Computed properties of BaLaInO4 (I4mm)

This crystal was derived from SrLaInO4 (I4mm; itself made from SrLaAlO4 by substitution) by replacing Sr by Ba.

Method
Structure relaxed by PBEsol in the program Quantum ESPRESSO. Also run on that structure: the hybrid HSE06 (VASP). Relaxed separately: the machine-learned potential SevenNet-l3i5+D3(BJ).

Computing times, on virtual CPUs of a shared server
Method | k-points | One run
PBEsol (Quantum ESPRESSO) | 6×6×6 | 2.5 min on 6 CPUs
HSE06 (VASP) | 3×3×3 | not given
SevenNet-l3i5+D3(BJ) | n/a | 1.2 s on 1 CPU
One run is the wall time to compute the 7-atom cell from scratch, at fixed geometry with those k-points, plus any analysis of its bands, orbitals and charges, which differs between methods.

A machine-learned potential finds that this structure, once disturbed, distorts and gains at least 53 meV per atom. The HSE06 k-mesh misses a band edge, which was reached by a step of 0.43 eV along the PBEsol bands.

Properties
Property | Method and value
Band gap (eV) | PBEsol gives 2.79, HSE06 gives 4.29
Formation energy (eV/atom) | PBEsol gives −2.529, SevenNet-l3i5+D3(BJ) gives −2.572
Volume per atom (Å³) | PBEsol gives 15.73, SevenNet-l3i5+D3(BJ) gives 16.13

In PBEsol the gap is indirect; the valence edge is mainly O p and In d; the conduction edge is mainly La d, Ba d and La f. mBJ in the program VASP has no result, as it failed a test of convergence.

Stability
At 0 K, SevenNet-l3i5+D3(BJ) finds it unstable, with imaginary vibration at the zone centre (down to 110i cm⁻¹).

Structure
{"space_group": "I4mm (No. 107)", "abc_angstrom": [4.142, 4.142, 12.839], "angles": [90, 90, 90], "sites": [["O", "2a", 0, 0, 0.1669], ["O", "2a", 0, 0, 0.8181], ["O", "4b", 0, 0.5, 0.0136], ["Ba", "2a", 0, 0, 0.3542], ["In", "2a", 0, 0, 0.995], ["La", "2a", 0, 0, 0.6387]]}

In has 6 O at 2.08 to 2.27 Å.